Relaxed structures: HfO2

One point defect at a time was put into strained HfO2: O vacancy; Hf vacancy. The perfect cell has 24 atoms. Its lattice was held, and the atoms relaxed.

A neutral O vacancy in HfO2 (P42/nmc), under +1% of biaxial strain in the (001) plane, 24-atom cell, relaxed in PBE (Quantum ESPRESSO):
23
Lattice="0 -7.2773 0 7.2773 0 0 -3.6387 -3.6387 5.2209" pbc="T T T"
Hf 3.639 -3.624 0.007
Hf 3.639 -0.015 0.007
O 0 -5.458 1.029
O 3.639 -5.458 0.961
O 0 -1.819 1.042
O 3.639 -1.819 1.004
O 1.804 -7.273 1.598
O 5.474 -7.273 1.598
O 1.804 -3.643 1.598
O 5.474 -3.643 1.598
Hf -1.773 -9.097 2.646
Hf 1.773 -9.097 2.646
Hf 1.804 -5.458 2.587
Hf 5.473 -5.458 2.587
O 3.639 -9.097 3.629
O 0 -5.458 3.631
O 3.639 -5.458 3.623
O -1.804 -7.351 4.202
O 1.804 -7.351 4.202
O -1.804 -3.565 4.202
O 1.804 -3.565 4.202
Hf 3.639 -10.899 5.217
Hf 3.639 -7.295 5.217

A neutral Hf vacancy in HfO2 (P42/nmc), under +1% of biaxial strain in the (001) plane, 24-atom cell, spin-polarized, relaxed in PBE (Quantum ESPRESSO):
{"group": "I-4m2", "cell": {"a": 7.277, "c": 10.442}, "sites": [["Hf", "2d", 0, 0.5, 0.75], ["Hf", "4e", 0, 0, 0.2599], ["Hf", "8g", 0.2467, 0.2467, 0.5], ["O", "8i", 0, 0.2222, 0.4016], ["O", "8i", 0, 0.2389, 0.9001], ["O", "8i", 0, 0.2409, 0.1395], ["O", "8i", 0, 0.2617, 0.6484]]}
